Magnetic moments of OsNi2Sn7 (Fmm2)

The starting structure is that of OsIr2Sn7 (Fmm2), with Ir replaced by Ni.

Method
VASP relaxed the atoms and the lattice in PBE, with PBE PAW potentials (Ni_pv, Sn_d, Os), a 520 eV cutoff, Gaussian smearing of 0.1 eV and 4×4×4 k-points along the computed cell's own vectors. The spins are collinear and spin–orbit coupling is left out, so no moment has an orbital part. An atom's moment is the part within a sphere round it, so the atoms' moments needn't add up to the cell's.

Computing times, on virtual CPUs of a shared Intel Xeon server
Method | k-points | Work | Runs | Total CPU time
PBE (VASP) | 4×4×4 | 1 cell of 20 atoms, relaxed | 5 | 7.7 h
A total includes any relaxation, mostly from another method's geometry, and further runs for band edges, spin states, other properties or references, whose cells and meshes can differ.

The PBE formation energy is against the pure elements, each relaxed by the same method, and has no fitted corrections. In a test on known compounds, such values lay typically 0.05 eV per atom from measured enthalpies, and over 0.18 in one case of ten. It doesn't show whether the crystal is stable against other compounds.

Results
Net spin moment of the 20-atom cell: PBE gives 0.00 μB
Formation energy: PBE gives −0.028 eV/atom
Volume: PBE gives 21.00 Å³ per atom

In PBE the state given has no atom with a moment of 0.1 μB or more, and no gap or one of under 0.1 eV. Its spins started with sizes of 1.5 μB on Ni. The crystal was first relaxed from a start with parallel spins, and two other patterns of signs were then tried at that geometry. Both ended with much the same moments as the first. An order that wasn't tried may lie lower. The relaxation kept the symmetry of the atoms and their starting spins. Any distortions of under 0.02 Å were then averaged out.

Structure
The crystal is orthorhombic, Fmm2 (No. 42), with a = 9.462 Å, b = 13.391 Å, c = 13.260 Å. These and the sites are of the conventional cell, and the computed one has 20 atoms.

Element | Site | Position | Spin moment in PBE (μB)
Ni | 8d | 0.1594, 0, 0.4988 | 0.00
Ni | 8c | 0, 0.1698, 0.1707 | 0.00
Sn | 8d | 0.3367, 0, 0.3373 | 0.00
Sn | 8d | 0.1614, 0, 0.1635 | 0.00
Sn | 16e | 0.1627, 0.1637, 0.0020 | 0.00
Sn | 8c | 0, 0.1245, 0.3761 | 0.00
Sn | 8c | 0, 0.3763, 0.1232 | 0.00
Sn | 8b | 1/4, 1/4, 0.2504 | 0.00
Os | 8c | 0, 0.3265, 0.3259 | 0.00